Relaxed structures: Cd3ZnSeTe3

In Cd3ZnSeTe3, one Cd atom in 12 (site 3 of 3) was replaced by Cu or Ga. All runs used one cell of 32 atoms, in which the atoms and the lattice relaxed.

Cd3ZnSeTe3 (R3m), relaxed in PBE (GPAW):
{"group": "R3m", "cell": {"a": 4.514, "c": 44.3}, "sites": [["Cd", "3a", 0, 0, 0.254], ["Cd", "3a", 0, 0, 0.4992], ["Cd", "3a", 0, 0, 0.7443], ["Se", "3a", 0, 0, 0.0593], ["Te", "3a", 0, 0, 0.3182], ["Te", "3a", 0, 0, 0.5632], ["Te", "3a", 0, 0, 0.8086], ["Zn", "3a", 0, 0, 0.0032]]}

Cu substituting for Cd (site 3 of 3) in Cd3ZnSeTe3 (R3m), 1 in 12, spin-polarized, relaxed in PBE (GPAW):
{"group": "R3m", "cell": {"a": 8.933, "c": 44.219}, "sites": [["Cd", "3a", 0, 0, 0.499], ["Cd", "3a", 0, 0, 0.7445], ["Cd", "9b", 0.1667, 0.3335, 0.0774], ["Cd", "9b", 0.1673, 0.3346, 0.8347], ["Cd", "9b", 0.1691, 0.3382, 0.587], ["Cu", "3a", 0, 0, 0.2547], ["Se", "3a", 0, 0, 0.0589], ["Se", "9b", 0.0003, 0.5002, 0.0586], ["Te", "3a", 0, 0, 0.3138], ["Te", "3a", 0, 0, 0.5628], ["Te", "3a", 0, 0, 0.8096], ["Te", "9b", 0.0003, 0.5002, 0.3177], ["Te", "9b", 0.0021, 0.5011, 0.8085], ["Te", "9b", 0.1784, 0.3569, 0.8984], ["Zn", "3a", 0, 0, 0.0027], ["Zn", "9b", 0.0066, 0.5033, 0.0023]]}

Ga substituting for Cd (site 3 of 3) in Cd3ZnSeTe3 (R3m), 1 in 12, relaxed in PBE (GPAW):
{"group": "R3m", "cell": {"a": 9.029, "c": 44.317}, "sites": [["Cd", "3a", 0, 0, 0.4987], ["Cd", "3a", 0, 0, 0.7441], ["Cd", "9b", 0.0021, 0.501, 0.2545], ["Cd", "9b", 0.1669, 0.3338, 0.0772], ["Cd", "9b", 0.1671, 0.3341, 0.8325], ["Ga", "3a", 0, 0, 0.2535], ["Se", "3a", 0, 0, 0.0595], ["Se", "9b", 0.0006, 0.5003, 0.0591], ["Te", "3a", 0, 0, 0.3167], ["Te", "3a", 0, 0, 0.5629], ["Te", "3a", 0, 0, 0.809], ["Te", "9b", 0.0003, 0.5002, 0.8085], ["Te", "9b", 0.1669, 0.3337, 0.6516], ["Te", "9b", 0.1697, 0.3394, 0.8973], ["Zn", "3a", 0, 0, 0.0036], ["Zn", "9b", 0.167, 0.3339, 0.3365]]}
